Relaxed structures: Mg3Zn5O8

A uniaxial stress strained Mg3Zn5O8 along [1-100]. Positive strain is tensile. The atoms and the rest of the lattice relaxed, so that the only stress is the imposed one.

Mg3Zn5O8 (P3m1), relaxed in PBE (SIESTA):
{"group": "P3m1", "cell": {"a": 3.305, "c": 20.886}, "sites": [["Mg", "1a", 0, 0, 0.2486], ["Mg", "1a", 0, 0, 0.9985], ["Mg", "1c", "2/3", "1/3", 0.1235], ["O", "1a", 0, 0, 0.0949], ["O", "1a", 0, 0, 0.345], ["O", "1a", 0, 0, 0.5964], ["O", "1a", 0, 0, 0.8468], ["O", "1c", "2/3", "1/3", 0.2198], ["O", "1c", "2/3", "1/3", 0.4711], ["O", "1c", "2/3", "1/3", 0.7216], ["O", "1c", "2/3", "1/3", 0.9718], ["Zn", "1a", 0, 0, 0.5], ["Zn", "1a", 0, 0, 0.7504], ["Zn", "1c", "2/3", "1/3", 0.3748], ["Zn", "1c", "2/3", "1/3", 0.6252], ["Zn", "1c", "2/3", "1/3", 0.8757]]}

Mg3Zn5O8 (P3m1), +1% uniaxial strain along [1-100], relaxed in PBEsol (VASP):
{"group": "Cm", "cell": {"a": 5.696, "b": 3.243, "c": 20.602, "beta": 90.01}, "sites": [["Mg", "2a", 0.1658, 0.5, 0.8765], ["Mg", "2a", 0.334, 0, 0.7519], ["Mg", "2a", 0.3342, 0, 0.001], ["O", "2a", 0.1651, 0.5, 0.2783], ["O", "2a", 0.1652, 0.5, 0.5292], ["O", "2a", 0.1653, 0.5, 0.7804], ["O", "2a", 0.1654, 0.5, 0.0275], ["O", "2a", 0.3345, 0, 0.9048], ["O", "2a", 0.3348, 0, 0.1528], ["O", "2a", 0.3348, 0, 0.4037], ["O", "2a", 0.3349, 0, 0.6554], ["Zn", "2a", 0.1658, 0.5, 0.1238], ["Zn", "2a", 0.1658, 0.5, 0.3749], ["Zn", "2a", 0.1659, 0.5, 0.6258], ["Zn", "2a", 0.3341, 0, 0.2495], ["Zn", "2a", 0.3342, 0, 0.5004]]}

Mg3Zn5O8 (P3m1), +1% uniaxial strain along [1-100], relaxed in PBE (SIESTA):
{"group": "Cm", "cell": {"a": 5.782, "b": 3.293, "c": 20.811, "beta": 90.0}, "sites": [["Mg", "2a", 0.166, 0.5, 0.8768], ["Mg", "2a", 0.3338, 0, 0.7517], ["Mg", "2a", 0.334, 0, 0.0018], ["O", "2a", 0.1653, 0.5, 0.2781], ["O", "2a", 0.1653, 0.5, 0.7801], ["O", "2a", 0.1653, 0.5, 0.0279], ["O", "2a", 0.1653, 0.5, 0.5286], ["O", "2a", 0.3346, 0, 0.905], ["O", "2a", 0.3347, 0, 0.4033], ["O", "2a", 0.3348, 0, 0.1529], ["O", "2a", 0.3348, 0, 0.6548], ["Zn", "2a", 0.1658, 0.5, 0.375], ["Zn", "2a", 0.1659, 0.5, 0.1245], ["Zn", "2a", 0.166, 0.5, 0.6254], ["Zn", "2a", 0.3341, 0, 0.2498], ["Zn", "2a", 0.3342, 0, 0.5002]]}

Mg3Zn5O8 (P3m1), +2% uniaxial strain along [1-100], relaxed in PBEsol (VASP):
{"group": "Cm", "cell": {"a": 5.753, "b": 3.231, "c": 20.526, "beta": 90.01}, "sites": [["Mg", "2a", 0.165, 0.5, 0.8768], ["Mg", "2a", 0.3347, 0, 0.7521], ["Mg", "2a", 0.3349, 0, 0.0012], ["O", "2a", 0.1637, 0.5, 0.278], ["O", "2a", 0.164, 0.5, 0.529], ["O", "2a", 0.1641, 0.5, 0.7802], ["O", "2a", 0.1641, 0.5, 0.0273], ["O", "2a", 0.3357, 0, 0.9046], ["O", "2a", 0.3361, 0, 0.1525], ["O", "2a", 0.3363, 0, 0.4035], ["O", "2a", 0.3364, 0, 0.6552], ["Zn", "2a", 0.1648, 0.5, 0.124], ["Zn", "2a", 0.1651, 0.5, 0.3751], ["Zn", "2a", 0.1652, 0.5, 0.626], ["Zn", "2a", 0.3349, 0, 0.2497], ["Zn", "2a", 0.3352, 0, 0.5006]]}

Mg3Zn5O8 (P3m1), +2% uniaxial strain along [1-100], relaxed in PBE (SIESTA):
{"group": "Cm", "cell": {"a": 5.839, "b": 3.282, "c": 20.734, "beta": 90.0}, "sites": [["Mg", "2a", 0.1648, 0.5, 0.877], ["Mg", "2a", 0.335, 0, 0.7519], ["Mg", "2a", 0.3352, 0, 0.0019], ["O", "2a", 0.1638, 0.5, 0.2779], ["O", "2a", 0.1638, 0.5, 0.5285], ["O", "2a", 0.1645, 0.5, 0.7799], ["O", "2a", 0.1646, 0.5, 0.0276], ["O", "2a", 0.3354, 0, 0.9048], ["O", "2a", 0.336, 0, 0.4032], ["O", "2a", 0.336, 0, 0.1525], ["O", "2a", 0.3361, 0, 0.6546], ["Zn", "2a", 0.1651, 0.5, 0.1246], ["Zn", "2a", 0.1651, 0.5, 0.3752], ["Zn", "2a", 0.1652, 0.5, 0.6257], ["Zn", "2a", 0.3347, 0, 0.25], ["Zn", "2a", 0.3347, 0, 0.5006]]}

Mg3Zn5O8 (P3m1), +3% uniaxial strain along [1-100], relaxed in PBEsol (VASP):
{"group": "Cm", "cell": {"a": 5.809, "b": 3.219, "c": 20.446, "beta": 90.01}, "sites": [["Mg", "2a", 0.1642, 0.5, 0.877], ["Mg", "2a", 0.3352, 0, 0.7524], ["Mg", "2a", 0.3356, 0, 0.0014], ["O", "2a", 0.1625, 0.5, 0.2777], ["O", "2a", 0.1626, 0.5, 0.5287], ["O", "2a", 0.1629, 0.5, 0.7801], ["O", "2a", 0.163, 0.5, 0.027], ["O", "2a", 0.3367, 0, 0.9044], ["O", "2a", 0.3374, 0, 0.1522], ["O", "2a", 0.3377, 0, 0.4032], ["O", "2a", 0.3377, 0, 0.655], ["Zn", "2a", 0.164, 0.5, 0.1242], ["Zn", "2a", 0.1643, 0.5, 0.3753], ["Zn", "2a", 0.1645, 0.5, 0.6263], ["Zn", "2a", 0.3358, 0, 0.2499], ["Zn", "2a", 0.3359, 0, 0.5009]]}

Mg3Zn5O8 (P3m1), +3% uniaxial strain along [1-100], relaxed in PBE (SIESTA):
{"group": "Cm", "cell": {"a": 5.896, "b": 3.268, "c": 20.66, "beta": 90.0}, "sites": [["Mg", "2a", 0.1642, 0.5, 0.8773], ["Mg", "2a", 0.3359, 0, 0.7521], ["Mg", "2a", 0.3363, 0, 0.0022], ["O", "2a", 0.162, 0.5, 0.2776], ["O", "2a", 0.1621, 0.5, 0.5282], ["O", "2a", 0.1636, 0.5, 0.7798], ["O", "2a", 0.1637, 0.5, 0.0274], ["O", "2a", 0.3366, 0, 0.9046], ["O", "2a", 0.3373, 0, 0.4029], ["O", "2a", 0.3374, 0, 0.1523], ["O", "2a", 0.3375, 0, 0.6544], ["Zn", "2a", 0.1644, 0.5, 0.3754], ["Zn", "2a", 0.1644, 0.5, 0.1248], ["Zn", "2a", 0.1647, 0.5, 0.6259], ["Zn", "2a", 0.3349, 0, 0.2501], ["Zn", "2a", 0.335, 0, 0.5008]]}

Mg3Zn5O8 (P3m1), +3% uniaxial strain along [1-100], other dimensions held, relaxed in PBEsol (VASP):
{"group": "Cm", "cell": {"a": 5.809, "b": 3.256, "c": 20.672, "beta": 90.0}, "sites": [["Mg", "2a", 0.1649, 0.5, 0.8768], ["Mg", "2a", 0.3347, 0, 0.752], ["Mg", "2a", 0.3349, 0, 0.0014], ["O", "2a", 0.1636, 0.5, 0.278], ["O", "2a", 0.1638, 0.5, 0.5288], ["O", "2a", 0.164, 0.5, 0.0276], ["O", "2a", 0.164, 0.5, 0.7802], ["O", "2a", 0.3357, 0, 0.9047], ["O", "2a", 0.3362, 0, 0.1526], ["O", "2a", 0.3364, 0, 0.4034], ["O", "2a", 0.3365, 0, 0.6549], ["Zn", "2a", 0.1649, 0.5, 0.1242], ["Zn", "2a", 0.1651, 0.5, 0.3751], ["Zn", "2a", 0.1652, 0.5, 0.6258], ["Zn", "2a", 0.3349, 0, 0.2498], ["Zn", "2a", 0.3351, 0, 0.5005]]}

Mg3Zn5O8 (P3m1), +3% uniaxial strain along [1-100], other dimensions held, relaxed in PBE (SIESTA):
{"group": "Cm", "cell": {"a": 5.896, "b": 3.305, "c": 20.887, "beta": 90.0}, "sites": [["Mg", "2a", 0.1645, 0.5, 0.877], ["Mg", "2a", 0.3345, 0, 0.7516], ["Mg", "2a", 0.335, 0, 0.0022], ["O", "2a", 0.1635, 0.5, 0.278], ["O", "2a", 0.1636, 0.5, 0.528], ["O", "2a", 0.1639, 0.5, 0.7798], ["O", "2a", 0.1642, 0.5, 0.0282], ["O", "2a", 0.3352, 0, 0.9049], ["O", "2a", 0.3365, 0, 0.403], ["O", "2a", 0.3366, 0, 0.6541], ["O", "2a", 0.3367, 0, 0.1531], ["Zn", "2a", 0.1654, 0.5, 0.3752], ["Zn", "2a", 0.1656, 0.5, 0.1252], ["Zn", "2a", 0.1656, 0.5, 0.625], ["Zn", "2a", 0.3345, 0, 0.2502], ["Zn", "2a", 0.3347, 0, 0.5002]]}
